Relaxed structures: Mg2Pd

One point defect at a time was put into Mg2Pd: Mg vacancy (6-fold site); Mg vacancy (14-fold site); Pd vacancy. The perfect cell has 48 atoms. Its lattice was held, and the atoms relaxed.

Mg2Pd (I41/amd), relaxed in r2SCAN:
{"group": "I4_1/amd", "origin": 2, "cell": {"a": 8.499, "c": 12.019}, "sites": [["Mg", "8d", 0, 0, 0.5], ["Mg", "8e", 0, 0.25, 0.0689], ["Mg", "16g", 0.1943, 0.0557, 0.875], ["Pd", "16h", 0, 0.0677, 0.284]]}

Mg2Pd (I41/amd), relaxed in PBEsol:
{"group": "I4_1/amd", "origin": 2, "cell": {"a": 8.471, "c": 11.979}, "sites": [["Mg", "8d", 0, 0, 0.5], ["Mg", "8e", 0, 0.25, 0.0693], ["Mg", "16g", 0.1947, 0.0553, 0.875], ["Pd", "16h", 0, 0.0686, 0.2845]]}

A neutral Mg vacancy (6-fold site) in Mg2Pd (I41/amd), 48-atom cell, relaxed in r2SCAN:
{"group": "P2/m", "cell": {"a": 8.499, "b": 8.499, "c": 12.019, "beta": 90.0}, "sites": [["Mg", "1b", 0, 0.5, 0], ["Mg", "1e", 0.5, 0.5, 0], ["Mg", "1g", 0.5, 0, 0.5], ["Mg", "2m", 0.2435, 0, 0.3271], ["Mg", "2m", 0.2498, 0, 0.9291], ["Mg", "2n", 0.2481, 0.5, 0.182], ["Mg", "2n", 0.2507, 0.5, 0.5678], ["Mg", "4o", 0.05, 0.2967, 0.3774], ["Mg", "4o", 0.0536, 0.1928, 0.1264], ["Mg", "4o", 0.2524, 0.2495, 0.7492], ["Mg", "4o", 0.4428, 0.1943, 0.1255], ["Mg", "4o", 0.4429, 0.3045, 0.3768], ["Pd", "2m", 0.0688, 0, 0.7079], ["Pd", "2m", 0.4367, 0, 0.7158], ["Pd", "2n", 0.0678, 0.5, 0.7816], ["Pd", "2n", 0.4347, 0.5, 0.7832], ["Pd", "4o", 0.2422, 0.1756, 0.5333], ["Pd", "4o", 0.2497, 0.3174, 0.9661]]}

A neutral Mg vacancy (6-fold site) in Mg2Pd (I41/amd), 48-atom cell, relaxed in PBEsol:
{"group": "P2/m", "cell": {"a": 8.471, "b": 8.471, "c": 11.979, "beta": 90.0}, "sites": [["Mg", "1b", 0, 0.5, 0], ["Mg", "1e", 0.5, 0.5, 0], ["Mg", "1g", 0.5, 0, 0.5], ["Mg", "2m", 0.2431, 0, 0.328], ["Mg", "2m", 0.25, 0, 0.9287], ["Mg", "2n", 0.248, 0.5, 0.1817], ["Mg", "2n", 0.2505, 0.5, 0.568], ["Mg", "4o", 0.0492, 0.2956, 0.3776], ["Mg", "4o", 0.0532, 0.1932, 0.1265], ["Mg", "4o", 0.2525, 0.2493, 0.749], ["Mg", "4o", 0.443, 0.304, 0.3768], ["Mg", "4o", 0.443, 0.1947, 0.1255], ["Pd", "2m", 0.0699, 0, 0.7068], ["Pd", "2m", 0.4358, 0, 0.7152], ["Pd", "2n", 0.069, 0.5, 0.7821], ["Pd", "2n", 0.4336, 0.5, 0.7836], ["Pd", "4o", 0.2419, 0.1739, 0.5338], ["Pd", "4o", 0.2496, 0.3182, 0.9655]]}

A neutral Mg vacancy (14-fold site) in Mg2Pd (I41/amd), 48-atom cell, relaxed in r2SCAN:
{"group": "C2", "cell": {"a": 12.019, "b": 12.019, "c": 12.019, "beta": 90.0}, "sites": [["Mg", "2a", 0, 0.6916, 0], ["Mg", "2b", 0, 0.1934, 0.5], ["Mg", "2b", 0, 0.8059, 0.5], ["Mg", "4c", 0.0004, 0.001, 0.3037], ["Mg", "4c", 0.0005, 0.4991, 0.8069], ["Mg", "4c", 0.056, 0.2508, 0.2466], ["Mg", "4c", 0.057, 0.75, 0.7499], ["Mg", "4c", 0.1171, 0.1322, 0.8835], ["Mg", "4c", 0.1232, 0.3753, 0.6218], ["Mg", "4c", 0.1238, 0.869, 0.1256], ["Mg", "4c", 0.126, 0.627, 0.3727], ["Mg", "4c", 0.1945, 0.0011, 0.5026], ["Mg", "4c", 0.1966, 0.4993, 0.9964], ["Mg", "4c", 0.2472, 0.2504, 0.0569], ["Mg", "4c", 0.248, 0.9479, 0.7523], ["Mg", "4c", 0.2483, 0.5537, 0.7476], ["Mg", "4c", 0.2495, 0.7507, 0.5562], ["Pd", "4c", 0.0904, 0.5922, 0.589], ["Pd", "4c", 0.0919, 0.9096, 0.9102], ["Pd", "4c", 0.093, 0.4097, 0.4054], ["Pd", "4c", 0.0955, 0.0828, 0.0964], ["Pd", "4c", 0.1568, 0.1594, 0.6633], ["Pd", "4c", 0.1587, 0.8435, 0.3434], ["Pd", "4c", 0.1626, 0.6544, 0.1558], ["Pd", "4c", 0.1637, 0.3426, 0.8342]]}

A neutral Mg vacancy (14-fold site) in Mg2Pd (I41/amd), 48-atom cell, relaxed in PBEsol:
{"group": "C2", "cell": {"a": 11.979, "b": 11.979, "c": 11.979, "beta": 90.0}, "sites": [["Mg", "2a", 0, 0.6921, 0], ["Mg", "2b", 0, 0.1937, 0.5], ["Mg", "2b", 0, 0.8055, 0.5], ["Mg", "4c", 0.0001, 0.4985, 0.1923], ["Mg", "4c", 0.0006, 0.0012, 0.3033], ["Mg", "4c", 0.0557, 0.2513, 0.2458], ["Mg", "4c", 0.0568, 0.7499, 0.7499], ["Mg", "4c", 0.1165, 0.1327, 0.8839], ["Mg", "4c", 0.123, 0.3752, 0.6217], ["Mg", "4c", 0.1236, 0.8688, 0.1257], ["Mg", "4c", 0.1258, 0.6268, 0.3726], ["Mg", "4c", 0.195, 0.0011, 0.5027], ["Mg", "4c", 0.1963, 0.4989, 0.9966], ["Mg", "4c", 0.2464, 0.2509, 0.0565], ["Mg", "4c", 0.2478, 0.9485, 0.7524], ["Mg", "4c", 0.2479, 0.5531, 0.7475], ["Mg", "4c", 0.2495, 0.7506, 0.5558], ["Pd", "4c", 0.0898, 0.5916, 0.5884], ["Pd", "4c", 0.0913, 0.9101, 0.9107], ["Pd", "4c", 0.0927, 0.4102, 0.4059], ["Pd", "4c", 0.0956, 0.0819, 0.0962], ["Pd", "4c", 0.1574, 0.1599, 0.6639], ["Pd", "4c", 0.1593, 0.843, 0.343], ["Pd", "4c", 0.1636, 0.6552, 0.1564], ["Pd", "4c", 0.1643, 0.3421, 0.8335]]}

A neutral Pd vacancy in Mg2Pd (I41/amd), 48-atom cell, relaxed in r2SCAN:
47
Lattice="6.0096 0 6.0096 6.0096 0 -6.0096 0 12.0191 0" pbc="T T T"
Pd 4.117 1.923 -4.057
Mg 6.024 11.994 -3.643
Mg 6.662 2.995 -2.997
Mg 5.345 9.008 -2.998
Mg 3.03 11.353 -2.98
Mg 5.975 5.975 -2.356
Pd 7.824 7.862 -1.951
Pd 1.952 1.923 -1.892
Pd 4.086 4.071 -1.923
Mg 4.55 1.467 -1.459
Mg 7.653 10.466 -1.528
Pd 7.158 1.045 -1.083
Pd 4.969 10.892 -1.041
Mg 9.019 3.025 -0.674
Mg 3.012 9.008 -0.664
Mg 9.698 0.038 0.045
Mg 0.002 2.321 0.002
Mg 6.01 3.667 0
Mg 3.653 5.975 -0.035
Mg 8.353 6.029 -0.018
Mg 6.01 8.373 0.001
Mg 0.002 9.702 0.002
Mg 2.366 11.994 0.014
Mg 3.012 2.995 0.653
Mg 8.996 9.007 0.79
Pd 10.891 7.135 1.021
Pd 4.926 1.045 1.149
Pd 1.087 4.892 1.087
Pd 7.102 10.926 1.092
Mg 7.523 1.515 1.514
Mg 10.512 4.517 1.475
Mg 1.464 7.478 1.464
Mg 4.482 10.466 1.644
Pd 4.059 7.862 1.815
Pd 7.912 4.115 1.903
Pd 1.883 10.066 1.883
Mg 5.992 6.029 2.343
Mg 2.989 0.792 2.989
Mg 5.335 3.025 3.009
Mg 2.992 5.342 2.992
Mg 9.006 6.66 2.997
Mg 6.8 9.007 2.986
Mg 6.055 0.038 3.688
Mg 4.422 7.687 4.422
Mg 7.485 4.517 4.502
Pd 4.892 4.996 4.892
Pd 7.03 7.135 4.882

A neutral Pd vacancy in Mg2Pd (I41/amd), 48-atom cell, relaxed in PBEsol:
47
Lattice="5.9897 0 5.9897 5.9897 0 -5.9897 0 11.9793 0" pbc="T T T"
Pd 4.1 1.922 -4.037
Mg 6.006 11.953 -3.621
Mg 6.634 2.983 -2.987
Mg 5.336 8.978 -2.986
Mg 3.023 11.323 -2.966
Mg 5.95 5.951 -2.353
Pd 7.795 7.835 -1.956
Pd 1.953 1.922 -1.89
Pd 4.065 4.049 -1.925
Mg 4.537 1.461 -1.453
Mg 7.647 10.428 -1.522
Pd 7.131 1.032 -1.073
Pd 4.965 10.86 -1.024
Mg 8.989 3.017 -0.667
Mg 3.003 8.978 -0.654
Mg 9.666 0.04 0.048
Mg 0.003 2.32 0.003
Mg 5.99 3.65 0
Mg 3.637 5.951 -0.039
Mg 8.327 6.01 -0.021
Mg 5.989 8.348 -0.001
Mg 0 9.671 0
Mg 2.368 11.953 0.017
Mg 3.003 2.983 0.644
Mg 8.965 8.979 0.791
Pd 10.855 7.108 1.006
Pd 4.916 1.032 1.141
Pd 1.077 4.876 1.077
Pd 7.072 10.893 1.083
Mg 7.5 1.509 1.51
Mg 10.475 4.503 1.468
Mg 1.453 7.45 1.453
Mg 4.467 10.428 1.657
Pd 4.034 7.835 1.805
Pd 7.891 4.095 1.901
Pd 1.877 10.023 1.877
Mg 5.969 6.01 2.338
Mg 2.981 0.789 2.981
Mg 5.323 3.017 2.999
Mg 2.98 5.332 2.98
Mg 8.974 6.632 2.984
Mg 6.781 8.979 2.976
Mg 6.037 0.04 3.676
Mg 4.403 7.681 4.403
Mg 7.458 4.503 4.486
Pd 4.879 4.995 4.879
Pd 6.995 7.108 4.865
